Magnetic moments of Cr12Fe11C6 (Fm-3m)

The starting structure is that of Fe23B6 (Fm-3m), with the Fe on one of its sites replaced by Cr, and B replaced by C.

Method
VASP relaxed the atoms and the lattice in PBE, with PBE PAW potentials (C, Cr_pv, Fe_pv), a 520 eV cutoff, Gaussian smearing of 0.1 eV and 5×5×5 k-points along the computed cell's own vectors. The spins are collinear and spin–orbit coupling is left out, so no moment has an orbital part. An atom's moment is the part within a sphere round it, so the atoms' moments needn't add up to the cell's. In a test, such moments on V to Ni lay typically 0.2 to 0.4 μB from measured ordered moments. In a test, a search of spin orders like the one below ended with antiparallel spins for three in four known antiferromagnets, and with parallel ones for seven in eight ferromagnets.

Computing times, on virtual CPUs of a shared server
Method | k-points | Work | Runs | Total CPU time
PBE (VASP) | 5×5×5 | 1 cell of 29 atoms, relaxed | 6 | 6.7 h
A total includes any relaxation, mostly from another method's geometry, and further runs for band edges, spin states, other properties or references, whose cells and meshes can differ.

The PBE formation energy is against the pure elements, each relaxed by the same method, and has no fitted corrections. In a test on known compounds, such values lay typically 0.05 eV per atom from measured enthalpies, and over 0.18 in one case of ten. It doesn't show whether the crystal is stable against other compounds.

Results
Net spin moment of the 29-atom cell: PBE gives 11.29 μB
Formation energy: PBE gives 0.010 eV/atom
Volume: PBE gives 9.76 Å³ per atom

In PBE the state given has parallel spins, and no gap or one of under 0.1 eV. Its spins started with sizes of 3 μB on Cr and 3 μB on Fe. The crystal was first relaxed from a start with parallel spins, and two other patterns of signs were then tried at that geometry. The first state is the one given. The nearest other had antiparallel spins that don't cancel, with a net moment of 4.67 μB for this cell, and lay 4 meV per atom of Fe above it. So small a difference leaves the true order open. The relaxation kept the symmetry of the atoms and their starting spins. Any distortions of under 0.02 Å were then averaged out.

Structure
The crystal is cubic, Fm-3m (No. 225), with a = 10.423 Å. These and the sites are of the conventional cell, and the computed one has 29 atoms.

Element | Site | Position | Spin moment in PBE (μB)
C | 24e | 0, 0, 0.2801 | −0.02
Cr | 48h | 0, 0.1716, 0.1716 | 0.01
Fe | 4a | 0, 0, 0 | 2.33
Fe | 8c | 1/4, 1/4, 1/4 | 2.30
Fe | 32f | 0.1172, 0.1172, 0.3828 | 0.57